Relaxed structures: CoNiSi4

A uniaxial stress strained CoNiSi4 along [11-20]. Positive strain is tensile. Indices refer to the conventional cell of the ordered crystal (R-3m). On the cubic axes of the simpler crystal in which Co and Ni aren't told apart, [11-20] is of the type <110>. The atoms and the rest of the lattice relaxed, so that the only stress is the imposed one.

CoNiSi4 (R-3m), -2% uniaxial strain along [11-20], relaxed in PBEsol (VASP):
{"group": "C2/m", "cell": {"a": 6.585, "b": 3.693, "c": 12.574, "beta": 99.42}, "sites": [["Co", "4i", 0.1253, 0.5, 0.874], ["Ni", "4i", 0.1243, 0, 0.3761], ["Si", "4i", 0.0625, 0, 0.1833], ["Si", "4i", 0.0669, 0.5, 0.6927], ["Si", "4i", 0.1844, 0.5, 0.06], ["Si", "4i", 0.1864, 0, 0.5631]]}

CoNiSi4 (R-3m), -1% uniaxial strain along [11-20], relaxed in PBEsol (VASP):
{"group": "C2/m", "cell": {"a": 6.554, "b": 3.73, "c": 12.56, "beta": 99.7}, "sites": [["Co", "4i", 0.125, 0.5, 0.874], ["Ni", "4i", 0.125, 0, 0.3761], ["Si", "4i", 0.0616, 0, 0.1829], ["Si", "4i", 0.0653, 0.5, 0.6924], ["Si", "4i", 0.1858, 0.5, 0.0604], ["Si", "4i", 0.1871, 0, 0.5634]]}

CoNiSi4 (R-3m), +1% uniaxial strain along [11-20], relaxed in PBEsol (VASP):
{"group": "C2/m", "cell": {"a": 6.502, "b": 3.806, "c": 12.534, "beta": 100.26}, "sites": [["Co", "4i", 0.1244, 0.5, 0.874], ["Ni", "4i", 0.1258, 0, 0.3761], ["Si", "4i", 0.0602, 0, 0.1822], ["Si", "4i", 0.0629, 0.5, 0.6919], ["Si", "4i", 0.1879, 0.5, 0.061], ["Si", "4i", 0.1886, 0, 0.5641]]}

CoNiSi4 (R-3m), +2% uniaxial strain along [11-20], relaxed in PBEsol (VASP):
{"group": "C2/m", "cell": {"a": 6.478, "b": 3.843, "c": 12.524, "beta": 100.48}, "sites": [["Co", "4i", 0.1241, 0.5, 0.8741], ["Ni", "4i", 0.1263, 0, 0.376], ["Si", "4i", 0.0595, 0, 0.1819], ["Si", "4i", 0.0617, 0.5, 0.6917], ["Si", "4i", 0.1889, 0.5, 0.0612], ["Si", "4i", 0.1892, 0, 0.5643]]}

CoNiSi4 (R-3m), +2% uniaxial strain along [11-20], other dimensions held, relaxed in PBEsol (VASP):
{"group": "C2/m", "cell": {"a": 6.526, "b": 3.843, "c": 12.547, "beta": 99.98}, "sites": [["Co", "4i", 0.1244, 0.5, 0.8741], ["Ni", "4i", 0.1259, 0, 0.376], ["Si", "4i", 0.0591, 0, 0.1817], ["Si", "4i", 0.0621, 0.5, 0.6918], ["Si", "4i", 0.1887, 0.5, 0.0613], ["Si", "4i", 0.1895, 0, 0.5644]]}
